Computed properties of NbV3O8 (Immm)

The starting structure is that of VO2 (P4_2/mnm), with 1/4 of the V replaced by Nb in one ordered arrangement.

How was it computed?
We optimised the atoms and lattice with plane-wave PBEsol in VASP, keeping the symmetry. We then ran LAK (VASP) on the result. For comparison we relaxed it with the machine-learned potential PET-OMat-S.

Computing times, on virtual CPUs of a shared server
Method | k-points | One run
PBEsol (VASP) | 7×7×7 | 3.6 min on 4 CPUs
LAK (VASP) | 7×7×7 | 8 min on 8 CPUs
PET-OMat-S | n/a | under 1 s on 1 CPU
One run is the wall time to compute the 12-atom cell from scratch, at fixed geometry with those k-points, plus any analysis of its bands, orbitals and charges, which differs between methods.

The density of states is a broadened average over interpolated bands, and can be 20% or more from the value at the Fermi level itself. PBEsol often misses the gap of magnetic compounds like this one. The spins were started parallel, and another order may lie lower.

Where are the atoms?
The crystal is orthorhombic (Immm). Its primitive cell in POSCAR format:
NbV3O8
1.0
-2.8871 3.261 3.2473
2.8871 -3.261 3.2473
2.8871 3.261 -3.2473
O V Nb
8 3 1
Direct
0.2961 0.7542 0.0503
0.7039 0.7542 0.4581
0.8064 0.8064 0
0.1936 0.1936 0
0.2961 0.2458 0.5419
0.7039 0.2458 0.9497
0.797 0.297 0.5
0.203 0.703 0.5
0 0.7399 0.7399
0 0.2601 0.2601
0.5 0 0.5
0.5 0.5 0

What is known of its stability?
At 0 K, PET-OMat-S finds it unstable, with imaginary vibration at the zone centre (down to 93i cm⁻¹).

What does the calculation predict?
Formation energy (eV/atom): PBEsol gives −2.546
Spin moment per atom (μB): PBEsol gives 0.33, LAK gives 0.33
Volume per atom (Å³): PBEsol gives 10.19, PET-OMat-S gives 10.95
Bulk modulus (GPa): PET-OMat-S gives 213
Density of states within 0.4 eV of E_F (states/eV per atom): PBEsol gives 0.46, LAK gives 0.35

It has no band gap in PBEsol, and the states at the Fermi level are mainly V d.